Relaxed structures: LaPtPdIn

Films of LaPtPdIn with (11-20) faces were cut to different thicknesses. Each has the bulk's composition, and bare surfaces. The in-plane lattice was held at the bulk's, and all atoms relaxed.

LaPtPdIn (R3m), relaxed in r2SCAN+SOC:
{"group": "R3m", "cell": {"a": 4.639, "c": 14.377}, "sites": [["In", "3a", 0, 0, 0.497], ["La", "3a", 0, 0, 0.0004], ["Pd", "3a", 0, 0, 0.2113], ["Pt", "3a", 0, 0, 0.7874]]}

The (11-20) surface of LaPtPdIn (R3m), 4.6 Å film, relaxed in r2SCAN:
8
Lattice="7.187 -0.0615 0 -1.1417 5.3659 0 0 0 15.3091" pbc="T T F"
In 6.588 2.69 6.321
Pd 5.058 0.228 6.621
La 2.993 2.642 6.733
Pt 1.007 5.06 6.694
Pt 5.172 2.346 8.615
La 6.016 5.294 8.576
Pd 0.894 2.942 8.688
In 3.566 0.038 8.988

The (11-20) surface of LaPtPdIn (R3m), 4.6 Å film, relaxed in PBEsol:
8
Lattice="7.0925 0.0007 0 -1.081 5.274 0 0 0 15.3091" pbc="T T F"
In 6.52 2.7 6.327
Pd 5.006 0.266 6.625
La 2.979 2.631 6.724
Pt 1.028 4.993 6.679
Pt 5.115 2.357 8.63
La 5.985 5.269 8.585
Pd 0.92 2.902 8.684
In 3.514 0.063 8.982

The (11-20) surface of LaPtPdIn (R3m), 4.6 Å film, relaxed in r2SCAN+SOC:
8
Lattice="7.1867 -0.0699 0 -1.148 5.3686 0 0 0 15.3091" pbc="T T F"
In 6.587 2.688 6.32
Pd 5.047 0.234 6.613
La 2.986 2.636 6.734
Pt 1.013 5.047 6.699
Pt 5.181 2.328 8.611
La 6.006 5.285 8.575
Pd 0.879 2.954 8.696
In 3.568 0.039 8.99

The (11-20) surface of LaPtPdIn (R3m), 6.9 Å film, relaxed in r2SCAN:
12
Lattice="7.187 -0.0615 0 -1.1417 5.3659 0 0 0 17.6182" pbc="T T F"
La 2.867 2.39 6.465
In 6.391 2.925 6.455
Pd 5.013 0.615 6.639
Pt 1.203 4.802 6.706
La 0.185 0.162 8.809
Pt 4.881 2.609 8.809
Pd 0.812 2.895 8.809
In 2.926 4.79 8.809
Pt 1.203 4.802 10.912
Pd 5.013 0.615 10.98
La 2.867 2.39 11.153
In 6.391 2.925 11.164

The (11-20) surface of LaPtPdIn (R3m), 6.9 Å film, relaxed in PBEsol:
12
Lattice="7.0925 0.0007 0 -1.081 5.274 0 0 0 17.6182" pbc="T T F"
La 2.854 2.335 6.527
In 6.195 3.06 6.452
Pd 5.139 0.514 6.643
Pt 1.225 4.746 6.693
La 0.176 0.239 8.809
Pt 4.809 2.486 8.809
Pd 0.776 2.938 8.809
In 2.921 4.797 8.809
Pt 1.225 4.746 10.925
Pd 5.139 0.514 10.976
La 2.854 2.335 11.091
In 6.195 3.06 11.166

The (11-20) surface of LaPtPdIn (R3m), 6.9 Å film, relaxed in r2SCAN+SOC:
12
Lattice="7.1867 -0.0699 0 -1.148 5.3686 0 0 0 17.6182" pbc="T T F"
La 2.859 2.387 6.455
In 6.389 2.924 6.455
Pd 4.995 0.625 6.648
Pt 1.207 4.794 6.707
La 0.188 0.157 8.809
Pt 4.891 2.606 8.809
Pd 0.807 2.894 8.809
In 2.928 4.766 8.809
Pt 1.207 4.794 10.911
Pd 4.995 0.625 10.971
La 2.859 2.387 11.163
In 6.389 2.924 11.163

The (11-20) surface of LaPtPdIn (R3m), 9.2 Å film, relaxed in r2SCAN:
16
Lattice="7.187 -0.0615 0 -1.1417 5.3659 0 0 0 19.9273" pbc="T T F"
In 6.508 2.753 6.372
Pd 5.018 0.428 6.592
La 2.968 2.597 6.593
Pt 1.072 4.891 6.636
La 0.028 0.007 8.718
Pt 5.122 2.319 8.78
Pd 0.903 2.994 8.798
In 2.488 5.312 8.871
Pd 5.067 0.28 11.129
In -0.535 2.66 11.056
Pt 0.958 5.033 11.147
La 3.05 2.659 11.209
Pt 5.236 2.177 13.291
Pd 0.854 3.142 13.336
La 5.991 5.249 13.334
In 3.485 0.1 13.555

The (11-20) surface of LaPtPdIn (R3m), 9.2 Å film, relaxed in PBEsol:
16
Lattice="7.0925 0.0007 0 -1.081 5.274 0 0 0 19.9273" pbc="T T F"
In 6.437 2.771 6.391
Pd 4.975 0.443 6.617
La 2.948 2.576 6.593
Pt 1.096 4.835 6.643
La 0.028 0.017 8.725
Pt 5.057 2.342 8.788
Pd 0.928 2.95 8.8
In 2.505 5.247 8.879
In -0.501 2.61 11.048
Pd 5.015 0.314 11.127
Pt 0.97 4.978 11.14
La 3.033 2.654 11.202
Pt 5.183 2.198 13.284
Pd 0.889 3.08 13.311
La 5.954 5.213 13.334
In 3.431 0.134 13.537

The (11-20) surface of LaPtPdIn (R3m), 9.2 Å film, relaxed in r2SCAN+SOC:
16
Lattice="7.1867 -0.0699 0 -1.148 5.3686 0 0 0 19.9273" pbc="T T F"
In 6.51 2.746 6.376
Pd 5 0.441 6.589
La 2.968 2.596 6.59
Pt 1.084 4.872 6.635
La 0.027 0.003 8.719
Pt 5.123 2.31 8.778
Pd 0.895 2.996 8.801
In 2.475 5.315 8.875
Pd 5.062 0.276 11.126
In -0.544 2.666 11.052
Pt 0.956 5.029 11.15
La 3.047 2.652 11.208
Pt 5.251 2.153 13.292
Pd 0.833 3.16 13.338
La 5.987 5.245 13.337
In 3.49 0.097 13.551
